KRbLiHgF6 (P42/mmc)

This crystal was built from Rb2LiHgF6 (Fm-3m) by replacing 50% of the Rb by K in an ordered pattern, then rearranging the K and Rb atoms into a pattern of space group P42/mmc.

r2SCAN: meta-GGA DFT (VASP), gave the structure
PBEsol: plane-wave DFT (Quantum ESPRESSO), relaxed for itself
SevenNet-0: machine-learned potential, relaxed for itself

Computing times, on virtual CPUs of a shared Intel Xeon server
Method | k-points | One run
r2SCAN (VASP) | 6×6×4 | not given
PBEsol (Quantum ESPRESSO) | 6×6×4 | 1.9 min on 16 CPUs
r2SCAN-L (VASP) | 6×6×4 | not given
SevenNet-0 | n/a | under 1 s on 1 CPU
One run is the wall time to compute the 20-atom cell from scratch, at fixed geometry with those k-points, plus any analysis of its bands, orbitals and charges, which differs between methods.

The density of states is a broadened average over interpolated bands, and can be 20% or more from the value at the Fermi level itself. The k-mesh alone can make changes of about 3% in the density of states, so its trend here is hardly resolved.

Formation energy (eV/atom): r2SCAN gives −2.371, PBEsol gives −2.177, SevenNet-0 gives −2.183
Volume per atom (Å³): r2SCAN gives 14.75, PBEsol gives 14.80, SevenNet-0 gives 15.76
Density of states within 0.4 eV of E_F (states/eV per atom): r2SCAN gives 0.45, PBEsol gives 0.45

It has no band gap in r2SCAN, and the states at the Fermi level are mainly F p and Hg d. The hybrid HSE06 in the program VASP has no result, as it failed a test of convergence.

At 0 K, SevenNet-0 finds a vibration that is very soft or unstable.

The crystal is tetragonal (P42/mmc). Its primitive cell in extended XYZ format, in Å:
20
Lattice="0 4.1961 -4.1961 0 4.1961 4.1961 8.377 0 0" pbc="T T T"
Li 0 0 0
Li 4.188 4.196 0
F 2.006 0 0
F 6.194 4.196 0
F 6.371 0 0
F 2.183 4.196 0
F 4.188 6.208 -0.048
F 0 2.012 0.048
F 4.188 2.184 0.048
F 0 6.38 -0.048
F 4.188 4.148 2.012
F 0 4.244 -2.184
F 4.188 4.244 -2.012
F 0 4.148 2.184
K 2.094 2.098 2.098
K 6.283 2.098 2.098
Rb 6.283 2.098 -2.098
Rb 2.094 2.098 -2.098
Hg 4.188 0 0
Hg 0 4.196 0